Relaxed structures: ZnV2O4

Biaxial strain was applied to ZnV2O4 in the (100) plane. Positive strain is tensile. The atoms and the rest of the lattice relaxed, so that the only stress is the imposed one.

ZnV2O4 (I41/amd), spin-polarized, relaxed in PBEsol (VASP):
{"group": "I4_1/amd", "origin": 2, "cell": {"a": 5.848, "c": 8.394}, "sites": [["O", "16h", 0, 0.0186, 0.2599], ["V", "8d", 0, 0, 0.5], ["Zn", "4a", 0, 0.25, 0.875]]}

ZnV2O4 (I41/amd), +1% biaxial strain in the (100) plane, spin-polarized, relaxed in PBEsol (VASP):
{"group": "Imma", "cell": {"a": 5.793, "b": 5.907, "c": 8.478}, "sites": [["O", "8h", 0, 0.018, 0.2388], ["O", "8i", 0.2323, 0.25, 0.011], ["V", "4a", 0, 0, 0], ["V", "4c", 0.25, 0.25, 0.25], ["Zn", "4e", 0, 0.25, 0.6272]]}

ZnV2O4 (I41/amd), +2% biaxial strain in the (100) plane, spin-polarized, relaxed in PBEsol (VASP):
{"group": "Imma", "cell": {"a": 5.741, "b": 5.965, "c": 8.562}, "sites": [["O", "8h", 0, 0.0174, 0.7625], ["O", "8i", 0.233, 0.25, 0.988], ["V", "4a", 0, 0, 0], ["V", "4d", 0.25, 0.25, 0.75], ["Zn", "4e", 0, 0.25, 0.3708]]}

ZnV2O4 (I41/amd), +3% biaxial strain in the (100) plane, spin-polarized, relaxed in PBEsol (VASP):
{"group": "Imma", "cell": {"a": 5.691, "b": 6.024, "c": 8.646}, "sites": [["O", "8h", 0, 0.017, 0.7637], ["O", "8i", 0.2337, 0.25, 0.987], ["V", "4a", 0, 0, 0], ["V", "4d", 0.25, 0.25, 0.75], ["Zn", "4e", 0, 0.25, 0.3691]]}

ZnV2O4 (I41/amd), +3% biaxial strain in the (100) plane, other dimensions held, spin-polarized, relaxed in PBEsol (VASP):
{"group": "Imma", "cell": {"a": 5.848, "b": 6.024, "c": 8.646}, "sites": [["O", "8h", 0, 0.0196, 0.2376], ["O", "8i", 0.2309, 0.25, 0.012], ["V", "4a", 0, 0, 0], ["V", "4c", 0.25, 0.25, 0.25], ["Zn", "4e", 0, 0.25, 0.6279]]}
